Relaxed structures: YTiPt6

Shear strain was applied to YTiPt6 between [110] and [001]. The strain is the decrease of the right angle between them, in hundredths of a radian. Only the atoms relaxed in the strained cells.

YTiPt6 (P4/mmm), relaxed in PBEsol:
{"group": "P4/mmm", "cell": {"a": 3.986, "c": 7.944}, "sites": [["Pt", "1c", 0.5, 0.5, 0], ["Pt", "1d", 0.5, 0.5, 0.5], ["Pt", "4i", 0, 0.5, 0.2655], ["Ti", "1b", 0, 0, 0.5], ["Y", "1a", 0, 0, 0]]}

YTiPt6 (P4/mmm), relaxed in r2SCAN+SOC:
{"group": "P4/mmm", "cell": {"a": 4.01, "c": 7.994}, "sites": [["Pt", "1c", 0.5, 0.5, 0], ["Pt", "1d", 0.5, 0.5, 0.5], ["Pt", "4i", 0, 0.5, 0.2663], ["Ti", "1b", 0, 0, 0.5], ["Y", "1a", 0, 0, 0]]}

YTiPt6 (P4/mmm), relaxed in HSE06:
{"group": "P4/mmm", "cell": {"a": 3.994, "c": 8.002}, "sites": [["Pt", "1c", 0.5, 0.5, 0], ["Pt", "1d", 0.5, 0.5, 0.5], ["Pt", "4i", 0, 0.5, 0.2665], ["Ti", "1b", 0, 0, 0.5], ["Y", "1a", 0, 0, 0]]}

YTiPt6 (P4/mmm), relaxed in HSE03:
{"group": "P4/mmm", "cell": {"a": 3.997, "c": 8.007}, "sites": [["Pt", "1c", 0.5, 0.5, 0], ["Pt", "1d", 0.5, 0.5, 0.5], ["Pt", "4i", 0, 0.5, 0.2665], ["Ti", "1b", 0, 0, 0.5], ["Y", "1a", 0, 0, 0]]}

YTiPt6 (P4/mmm), +1.12% shear strain between [110] and [001], relaxed in r2SCAN:
{"group": "C2/m", "cell": {"a": 5.676, "b": 5.676, "c": 7.999, "beta": 90.64}, "sites": [["Pt", "2b", 0, 0.5, 0], ["Pt", "2d", 0, 0.5, 0.5], ["Pt", "8j", 0.2491, 0.2505, 0.2665], ["Ti", "2c", 0, 0, 0.5], ["Y", "2a", 0, 0, 0]]}

YTiPt6 (P4/mmm), +1.12% shear strain between [110] and [001], relaxed in PBEsol:
{"group": "C2/m", "cell": {"a": 5.638, "b": 5.637, "c": 7.944, "beta": 90.64}, "sites": [["Pt", "2b", 0, 0.5, 0], ["Pt", "2d", 0, 0.5, 0.5], ["Pt", "8j", 0.2491, 0.2504, 0.2655], ["Ti", "2c", 0, 0, 0.5], ["Y", "2a", 0, 0, 0]]}

YTiPt6 (P4/mmm), +1.12% shear strain between [110] and [001], relaxed in r2SCAN+SOC:
{"group": "C2/m", "cell": {"a": 5.671, "b": 5.671, "c": 7.995, "beta": 90.64}, "sites": [["Pt", "2b", 0, 0.5, 0], ["Pt", "2d", 0, 0.5, 0.5], ["Pt", "8j", 0.2491, 0.2505, 0.2663], ["Ti", "2c", 0, 0, 0.5], ["Y", "2a", 0, 0, 0]]}

YTiPt6 (P4/mmm), +1.12% shear strain between [110] and [001], relaxed in HSE06:
{"group": "C2/m", "cell": {"a": 5.648, "b": 5.648, "c": 8.001, "beta": 90.64}, "sites": [["Pt", "2b", 0, 0.5, 0], ["Pt", "2d", 0, 0.5, 0.5], ["Pt", "8j", 0.2492, 0.2504, 0.2665], ["Ti", "2c", 0, 0, 0.5], ["Y", "2a", 0, 0, 0]]}

YTiPt6 (P4/mmm), +1.12% shear strain between [110] and [001], relaxed in HSE03:
{"group": "C2/m", "cell": {"a": 5.653, "b": 5.653, "c": 8.006, "beta": 90.64}, "sites": [["Pt", "2b", 0, 0.5, 0], ["Pt", "2d", 0, 0.5, 0.5], ["Pt", "8j", 0.2492, 0.2505, 0.2665], ["Ti", "2c", 0, 0, 0.5], ["Y", "2a", 0, 0, 0]]}

YTiPt6 (P4/mmm), +2.25% shear strain between [110] and [001], relaxed in r2SCAN:
{"group": "C2/m", "cell": {"a": 5.676, "b": 5.676, "c": 8.0, "beta": 91.29}, "sites": [["Pt", "2b", 0, 0.5, 0], ["Pt", "2d", 0, 0.5, 0.5], ["Pt", "8j", 0.2482, 0.251, 0.2665], ["Ti", "2c", 0, 0, 0.5], ["Y", "2a", 0, 0, 0]]}

YTiPt6 (P4/mmm), +2.25% shear strain between [110] and [001], relaxed in PBEsol:
{"group": "C2/m", "cell": {"a": 5.638, "b": 5.637, "c": 7.945, "beta": 91.29}, "sites": [["Pt", "2b", 0, 0.5, 0], ["Pt", "2d", 0, 0.5, 0.5], ["Pt", "8j", 0.2483, 0.2509, 0.2655], ["Ti", "2c", 0, 0, 0.5], ["Y", "2a", 0, 0, 0]]}

YTiPt6 (P4/mmm), +2.25% shear strain between [110] and [001], relaxed in r2SCAN+SOC:
{"group": "C2/m", "cell": {"a": 5.671, "b": 5.671, "c": 7.995, "beta": 91.29}, "sites": [["Pt", "2b", 0, 0.5, 0], ["Pt", "2d", 0, 0.5, 0.5], ["Pt", "8j", 0.2482, 0.251, 0.2663], ["Ti", "2c", 0, 0, 0.5], ["Y", "2a", 0, 0, 0]]}

YTiPt6 (P4/mmm), +2.25% shear strain between [110] and [001], relaxed in HSE06:
{"group": "C2/m", "cell": {"a": 5.648, "b": 5.648, "c": 8.001, "beta": 91.29}, "sites": [["Pt", "2b", 0, 0.5, 0], ["Pt", "2d", 0, 0.5, 0.5], ["Pt", "8j", 0.2483, 0.2509, 0.2665], ["Ti", "2c", 0, 0, 0.5], ["Y", "2a", 0, 0, 0]]}

YTiPt6 (P4/mmm), +2.25% shear strain between [110] and [001], relaxed in HSE03:
{"group": "C2/m", "cell": {"a": 5.653, "b": 5.653, "c": 8.007, "beta": 91.29}, "sites": [["Pt", "2b", 0, 0.5, 0], ["Pt", "2d", 0, 0.5, 0.5], ["Pt", "8j", 0.2483, 0.2509, 0.2665], ["Ti", "2c", 0, 0, 0.5], ["Y", "2a", 0, 0, 0]]}

YTiPt6 (P4/mmm), +3.38% shear strain between [110] and [001], relaxed in r2SCAN:
{"group": "C2/m", "cell": {"a": 5.677, "b": 5.676, "c": 8.0, "beta": 91.94}, "sites": [["Pt", "2b", 0, 0.5, 0], ["Pt", "2d", 0, 0.5, 0.5], ["Pt", "8j", 0.2472, 0.2515, 0.2666], ["Ti", "2c", 0, 0, 0.5], ["Y", "2a", 0, 0, 0]]}

YTiPt6 (P4/mmm), +3.38% shear strain between [110] and [001], relaxed in PBEsol:
{"group": "C2/m", "cell": {"a": 5.638, "b": 5.637, "c": 7.945, "beta": 91.94}, "sites": [["Pt", "2b", 0, 0.5, 0], ["Pt", "2d", 0, 0.5, 0.5], ["Pt", "8j", 0.2474, 0.2513, 0.2656], ["Ti", "2c", 0, 0, 0.5], ["Y", "2a", 0, 0, 0]]}

YTiPt6 (P4/mmm), +3.38% shear strain between [110] and [001], relaxed in r2SCAN+SOC:
{"group": "C2/m", "cell": {"a": 5.672, "b": 5.671, "c": 7.996, "beta": 91.94}, "sites": [["Pt", "2b", 0, 0.5, 0], ["Pt", "2d", 0, 0.5, 0.5], ["Pt", "8j", 0.2473, 0.2515, 0.2664], ["Ti", "2c", 0, 0, 0.5], ["Y", "2a", 0, 0, 0]]}

YTiPt6 (P4/mmm), +3.38% shear strain between [110] and [001], relaxed in HSE06:
{"group": "C2/m", "cell": {"a": 5.649, "b": 5.648, "c": 8.002, "beta": 91.94}, "sites": [["Pt", "2b", 0, 0.5, 0], ["Pt", "2d", 0, 0.5, 0.5], ["Pt", "8j", 0.2474, 0.2514, 0.2666], ["Ti", "2c", 0, 0, 0.5], ["Y", "2a", 0, 0, 0]]}

YTiPt6 (P4/mmm), +3.38% shear strain between [110] and [001], relaxed in HSE03:
{"group": "C2/m", "cell": {"a": 5.654, "b": 5.653, "c": 8.007, "beta": 91.94}, "sites": [["Pt", "2b", 0, 0.5, 0], ["Pt", "2d", 0, 0.5, 0.5], ["Pt", "8j", 0.2474, 0.2514, 0.2666], ["Ti", "2c", 0, 0, 0.5], ["Y", "2a", 0, 0, 0]]}
